Relaxed structures: Cu3Sn

In Cu3Sn, one Sn atom in 6 was replaced by Na or Zr. All runs used one cell of 24 atoms, in which the atoms and the lattice relaxed.

Na substituting for Sn in Cu3Sn (P63/mmc), 1 in 6, relaxed in r2SCAN (our DFT code):
{"group": "R32", "cell": {"a": 9.563, "c": 12.79}, "sites": [["Cu", "9d", 0, 0.8355, 0], ["Cu", "9e", 0, 0.5127, 0.5], ["Cu", "18f", 0.0021, 0.5119, 0.8304], ["Cu", "18f", 0.0056, 0.8141, 0.6685], ["Na", "3b", 0, 0, 0.5], ["Sn", "6c", 0, 0, 0.1739], ["Sn", "9d", 0, 0.3418, 0]]}

Na substituting for Sn in Cu3Sn (P63/mmc), 1 in 6, relaxed in PBEsol (our DFT code):
{"group": "R32", "cell": {"a": 9.496, "c": 12.754}, "sites": [["Cu", "9d", 0, 0.8344, 0], ["Cu", "9e", 0, 0.5127, 0.5], ["Cu", "18f", 0.0017, 0.511, 0.8309], ["Cu", "18f", 0.0048, 0.8156, 0.6681], ["Na", "3b", 0, 0, 0.5], ["Sn", "6c", 0, 0, 0.1733], ["Sn", "9d", 0, 0.3405, 0]]}

Na substituting for Sn in Cu3Sn (P63/mmc), 1 in 6, relaxed in SG4 (VASP):
{"group": "R32", "cell": {"a": 9.469, "c": 12.838}, "sites": [["Cu", "9d", 0, 0.8334, 0], ["Cu", "9e", 0, 0.5123, 0.5], ["Cu", "18f", 0.0017, 0.5099, 0.8311], ["Cu", "18f", 0.0043, 0.8173, 0.6681], ["Na", "3b", 0, 0, 0.5], ["Sn", "6c", 0, 0, 0.1724], ["Sn", "9d", 0, 0.3399, 0]]}

Na substituting for Sn in Cu3Sn (P63/mmc), 1 in 6, relaxed in HSE06 (our DFT code):
{"group": "R32", "cell": {"a": 9.607, "c": 13.047}, "sites": [["Cu", "9d", 0, 0.8346, 0], ["Cu", "9e", 0, 0.5132, 0.5], ["Cu", "18f", 0.0029, 0.5081, 0.8297], ["Cu", "18f", 0.0043, 0.8168, 0.6695], ["Na", "3b", 0, 0, 0.5], ["Sn", "6c", 0, 0, 0.1715], ["Sn", "9d", 0, 0.3419, 0]]}

Zr substituting for Sn in Cu3Sn (P63/mmc), 1 in 6, relaxed in r2SCAN (our DFT code):
{"group": "R32", "cell": {"a": 9.572, "c": 12.794}, "sites": [["Cu", "9d", 0, 0.8313, 0], ["Cu", "9e", 0, 0.5069, 0.5], ["Cu", "18f", 0, 0.5159, 0.832], ["Cu", "18f", 0.0051, 0.8185, 0.6678], ["Sn", "6c", 0, 0, 0.1723], ["Sn", "9d", 0, 0.3407, 0], ["Zr", "3b", 0, 0, 0.5]]}

Zr substituting for Sn in Cu3Sn (P63/mmc), 1 in 6, relaxed in PBEsol (our DFT code):
{"group": "R32", "cell": {"a": 9.512, "c": 12.751}, "sites": [["Cu", "9d", 0, 0.8304, 0], ["Cu", "9e", 0, 0.5076, 0.5], ["Cu", "18f", 0.0005, 0.5151, 0.1678], ["Cu", "18f", 0.0044, 0.8196, 0.6677], ["Sn", "6c", 0, 0, 0.1716], ["Sn", "9d", 0, 0.3396, 0], ["Zr", "3b", 0, 0, 0.5]]}

Zr substituting for Sn in Cu3Sn (P63/mmc), 1 in 6, relaxed in SG4 (VASP):
{"group": "R32", "cell": {"a": 9.499, "c": 12.809}, "sites": [["Cu", "9d", 0, 0.8302, 0], ["Cu", "9e", 0, 0.5069, 0.5], ["Cu", "18f", 0.0002, 0.5143, 0.1678], ["Cu", "18f", 0.0043, 0.8205, 0.6677], ["Sn", "6c", 0, 0, 0.1711], ["Sn", "9d", 0, 0.3394, 0], ["Zr", "3b", 0, 0, 0.5]]}

Zr substituting for Sn in Cu3Sn (P63/mmc), 1 in 6, relaxed in HSE06 (our DFT code):
{"group": "R32", "cell": {"a": 9.628, "c": 12.984}, "sites": [["Cu", "9d", 0, 0.8316, 0], ["Cu", "9e", 0, 0.5047, 0.5], ["Cu", "18f", 0, 0.5146, 0.8321], ["Cu", "18f", 0.0052, 0.8209, 0.6681], ["Sn", "6c", 0, 0, 0.1721], ["Sn", "9d", 0, 0.3412, 0], ["Zr", "3b", 0, 0, 0.5]]}
